Relaxed structures: Zn4As2Se

In Zn4As2Se, one Zn atom in 16 (4-fold site) was replaced by Al, Ga or Sb. All runs used one cell of 28 atoms, in which the atoms and the lattice relaxed.

Zn4As2Se (Cmcm), relaxed in PBEsol:
{"group": "Cmcm", "cell": {"a": 6.516, "b": 11.162, "c": 7.969}, "sites": [["As", "4a", 0, 0, 0], ["As", "4c", 0, 0.3343, 0.25], ["Se", "4c", 0, 0.3367, 0.75], ["Zn", "8f", 0, 0.2185, 0.0027], ["Zn", "8g", 0.2428, 0.0082, 0.75]]}

Zn4As2Se (Cmcm), relaxed in PBE0:
{"group": "Cmcm", "cell": {"a": 6.699, "b": 11.247, "c": 8.019}, "sites": [["As", "4a", 0, 0, 0], ["As", "4c", 0, 0.3364, 0.25], ["Se", "4c", 0, 0.3358, 0.75], ["Zn", "8f", 0, 0.2188, 0.0042], ["Zn", "8g", 0.2445, 0.0081, 0.75]]}

Zn4As2Se (Cmcm), relaxed in HSE06:
{"group": "Cmcm", "cell": {"a": 6.707, "b": 11.259, "c": 8.027}, "sites": [["As", "4a", 0, 0, 0], ["As", "4c", 0, 0.3364, 0.25], ["Se", "4c", 0, 0.3359, 0.75], ["Zn", "8f", 0, 0.2188, 0.0042], ["Zn", "8g", 0.2445, 0.0081, 0.75]]}

Al substituting for Zn (4-fold site) in Zn4As2Se (Cmcm), 1 in 16, relaxed in PBEsol:
28
Lattice="-6.4714 -0.0116 0 3.2257 -5.5851 8.0195 -3.2257 5.5851 8.0195" pbc="T T T"
Zn -4.866 0.083 1.975
Zn -1.529 0.075 1.952
Zn 0.092 -2.459 3.975
As -6.416 -0.008 4.046
Zn -6.621 2.449 4.005
Se -0.02 -3.748 6.015
As -3.285 -1.877 6.015
Zn -1.567 -0.158 6.015
Al -4.875 -0.024 6.015
Se -3.218 1.814 6.015
As -6.501 3.692 6.015
Zn -3.464 -3.149 8.015
As -6.416 -0.008 7.984
Zn -6.621 2.449 8.024
Zn 0.092 -2.459 8.054
Zn -3.174 3.157 8.052
As 0.042 -3.742 10.038
Se -3.194 -1.831 10.014
As -3.184 1.843 10.01
Se -6.42 3.754 10.034
Zn -4.866 0.083 10.054
Zn -1.529 0.075 10.078
Zn 0.051 -2.428 11.997
As -6.444 -0.002 12.049
Zn -6.69 2.436 12.033
Zn -4.877 -0.074 14.034
Zn -1.598 -0.125 14.034
As -6.444 -0.002 16.02

Al substituting for Zn (4-fold site) in Zn4As2Se (Cmcm), 1 in 16, relaxed in r2SCAN:
28
Lattice="-6.5943 -0.0102 0 3.2882 -5.6056 8.0284 -3.2882 5.6056 8.0284" pbc="T T T"
Zn -1.595 0.075 1.933
Zn -4.967 0.088 1.979
Zn 0.059 -2.471 3.967
Zn -6.705 2.462 4.027
As -6.522 -0.007 4.064
Se -0.021 -3.756 6.021
As -3.339 -1.849 6.021
Zn -1.595 -0.151 6.021
Al -4.96 -0.026 6.021
Se -3.297 1.815 6.021
As -6.629 3.735 6.021
Zn -3.432 -3.157 8.004
As -6.522 -0.007 7.979
Zn -6.705 2.462 8.016
Zn 0.059 -2.471 8.076
Zn -3.243 3.159 8.071
As 0.024 -3.773 10.049
Se -3.273 -1.845 10.027
As -3.264 1.832 10.022
Se -6.561 3.761 10.044
Zn -4.967 0.088 10.064
Zn -1.595 0.075 10.109
Zn 0.045 -2.446 12
As -6.584 -0.006 12.056
Zn -6.72 2.448 12.067
Zn -4.974 -0.073 14.05
Zn -1.64 -0.12 14.05
As -6.584 -0.006 16.044

Al substituting for Zn (4-fold site) in Zn4As2Se (Cmcm), 1 in 16, relaxed in HSE06:
28
Lattice="-6.6612 0.0097 0 3.3389 -5.6486 8.0838 -3.3389 5.6486 8.0838" pbc="T T T"
Zn -1.618 0.097 1.933
Zn -5.017 0.088 1.996
Zn 0.002 -2.484 3.993
As -6.572 0.012 4.108
Zn -6.743 2.494 4.052
Se -0.006 -3.776 6.063
As -3.367 -1.841 6.063
Zn -1.61 -0.132 6.063
Al -5.005 -0.024 6.063
Se -3.344 1.824 6.063
As -6.702 3.773 6.063
As -6.572 0.012 8.018
Zn -3.385 -3.163 8.058
Zn 0.002 -2.484 8.133
Zn -6.743 2.494 8.074
Zn -3.345 3.184 8.119
As 0.027 -3.794 10.12
Se -3.3 -1.844 10.096
Zn -5.017 0.088 10.13
As -3.312 1.854 10.089
Se -6.639 3.805 10.113
Zn -1.618 0.097 10.192
Zn -0.006 -2.464 12.09
As -6.647 0.015 12.14
Zn -6.724 2.486 12.152
Zn -5.013 -0.069 14.147
Zn -1.658 -0.105 14.147
As -6.647 0.015 16.153

Ga substituting for Zn (4-fold site) in Zn4As2Se (Cmcm), 1 in 16, relaxed in PBEsol:
28
Lattice="-6.5108 -0.0147 0 3.2431 -5.582 8.013 -3.2431 5.582 8.013" pbc="T T T"
Zn -4.946 0.072 1.992
Zn -1.59 0.087 1.954
Zn -0.082 -2.454 3.975
As -6.498 -0.015 4.015
Zn -6.515 2.435 4.025
Se 0.017 -3.747 6.01
As -3.164 -1.892 6.01
Ga -4.886 -0.113 6.01
Zn -1.56 -0.069 6.01
Se -3.202 1.847 6.01
As -6.462 3.711 6.01
Zn -3.253 -3.155 8.016
Zn -0.082 -2.454 8.045
As -6.498 -0.015 8.004
Zn -6.515 2.435 7.995
Zn -3.291 3.147 8.055
As -0.04 -3.745 10.018
Se -3.281 -1.834 10.021
Zn -4.946 0.072 10.027
As -3.283 1.837 10.014
Se -6.524 3.749 10.011
Zn -1.59 0.087 10.066
Zn -0.047 -2.435 11.978
As -6.491 -0.011 12.034
Zn -6.496 2.427 12.016
Zn -4.891 -0.103 14.023
Zn -1.569 -0.088 14.023
As -6.491 -0.011 16.012

Ga substituting for Zn (4-fold site) in Zn4As2Se (Cmcm), 1 in 16, relaxed in r2SCAN:
28
Lattice="-6.6547 -0.0179 0 3.312 -5.5965 8.0104 -3.312 5.5965 8.0104" pbc="T T T"
Zn -5.049 0.075 1.992
Zn -1.645 0.085 1.961
Zn -0.056 -2.463 3.963
As -6.648 -0.018 4.008
Zn -6.656 2.443 4.036
Se 0.014 -3.756 6.008
As -3.251 -1.869 6.008
Ga -4.999 -0.102 6.008
Zn -1.598 -0.081 6.008
Se -3.267 1.85 6.008
As -6.607 3.744 6.008
Zn -3.32 -3.164 7.997
As -6.648 -0.018 8.008
Zn -6.656 2.443 7.979
Zn -0.056 -2.463 8.052
Zn -3.333 3.151 8.063
As -0.047 -3.775 10.014
Se -3.362 -1.849 10.016
Zn -5.049 0.075 10.024
As -3.359 1.822 10.012
Se -6.674 3.748 10.01
Zn -1.645 0.085 10.054
Zn -0.021 -2.445 11.963
As -6.645 -0.016 12.024
Zn -6.632 2.432 12.029
Zn -5.005 -0.111 14.018
Zn -1.613 -0.092 14.018
As -6.645 -0.016 16.013

Sb substituting for Zn (4-fold site) in Zn4As2Se (Cmcm), 1 in 16, spin-polarized, relaxed in PBEsol:
28
Lattice="-6.7605 -0.1639 0 3.2429 -5.4718 7.9451 -3.2429 5.4718 7.9451" pbc="T T T"
Zn -1.918 0.03 1.861
Zn -5.274 -0.104 2.005
As -0.294 -0.057 3.712
Zn -0.247 -2.468 3.981
Zn -6.517 2.136 4.03
Se -0.091 -3.817 5.959
As -3.08 -1.896 5.959
Zn -1.305 -0.206 5.959
Sb -4.721 0.197 5.959
Se -2.68 1.993 5.959
As -6.407 3.517 5.959
As 3.204 -5.41 7.916
Zn -0.247 -2.468 7.937
Zn -6.517 2.136 7.887
Zn -3.236 -3.153 8.012
Zn -3.309 3.099 8.055
As -0.294 -0.057 8.206
Se -6.83 3.553 9.83
As -0.428 -3.746 9.917
Zn -5.274 -0.104 9.912
As -3.671 1.726 9.946
Se -3.588 -1.918 10.033
Zn -1.918 0.03 10.057
Zn -0.066 -2.373 11.808
As -0.039 0.062 11.947
Zn -6.479 2.319 11.851
Zn -5.087 -0.335 13.904
Zn -1.573 -0.123 13.904
